Crystal record: TiMnPtZn (I-4m2)

This crystal was modelled from TiCoNiZn (F-43m) by replacing Ni by Pt, then replacing Co by Mn.

Structure relaxed by PBEsol in our DFT code. Also run on that structure: OFR2 (VASP), r2SCAN (GPAW) and LDA (VASP).

Computing times, on virtual CPUs of a shared AMD EPYC server
Method | k-points | One run
PBEsol (our DFT code) | 9×9×6 | 1.7 min on 1 CPU
LDA (VASP) | 9×9×6 | not given
OFR2 (VASP) | 9×9×6 | not given
r2SCAN (GPAW) | 9×9×6 | not given
HSE06 (our DFT code) | 7×7×5 | 79 s on 8 CPUs
HSEsol (our DFT code) | 7×7×5 | 60 s on 8 CPUs
One run is the wall time to compute the 8-atom cell from scratch, at fixed geometry with those k-points, plus any analysis of its bands, orbitals and charges, which differs between methods.

The formation energy's elemental references include antiferromagnetic fcc Mn. OFR2 is an orbital-free form of r2SCAN, made for metals, which takes the density's Laplacian in place of the kinetic energy density. The density of states is a broadened average over interpolated bands, and can be 20% or more from the value at the Fermi level itself. Bulk TiMnPtZn was computed with one antiparallel order, which can lower its symmetry. At its relaxed geometry under PBEsol, the parallel order ends within 15 meV per magnetic atom, so the true order is left open.

data_TiMnPtZn
_symmetry_space_group_name_H-M 'I-4m2'
_symmetry_Int_Tables_number 119
_cell_length_a 4.376
_cell_length_b 4.376
_cell_length_c 5.774
_cell_angle_alpha 90
_cell_angle_beta 90
_cell_angle_gamma 90
loop_
_atom_site_label
_atom_site_fract_x
_atom_site_fract_y
_atom_site_fract_z
Ti1 0 0 0
Mn1 0 0.5 0.25
Pt1 0.5 0 0.25
Zn1 0 0 0.5

At 0 K, PBEsol finds no imaginary vibration at the zone centre. The machine-learned potential MACE-MPA-0 relaxes the crystal into a higher symmetry, or very nearly so.

Formation energy (eV/atom): PBEsol gives −0.408
Volume per atom (Å³): PBEsol gives 13.82
Density of states within 0.4 eV of E_F (states/eV per atom): PBEsol gives 0.96, OFR2 gives 0.75, r2SCAN gives 0.55, LDA gives 1.07

It has no band gap in PBEsol, and the states at the Fermi level are mainly Mn d and Ti d.